Relaxed structures: Ba5Cl2Br8

In Ba5Cl2Br8, every Ba atom was replaced by Ca or Pb. Each began in the structure of Ba5Cl2Br8, and the atoms and the lattice relaxed within its symmetry.

Pb5Cl2Br8 (P4/n), held on the lattice of Ba5Cl2Br8, relaxed in PBEsol:
{"group": "P4/n", "origin": 2, "cell": {"a": 11.858, "c": 7.206}, "sites": [["Br", "8g", 0.0413, 0.156, 0.0758], ["Br", "8g", 0.0623, 0.3772, 0.6062], ["Cl", "2a", 0.25, 0.75, 0], ["Cl", "2b", 0.25, 0.75, 0.5], ["Pb", "2c", 0.25, 0.25, 0.8116], ["Pb", "8g", 0.0761, 0.62, 0.7591]]}
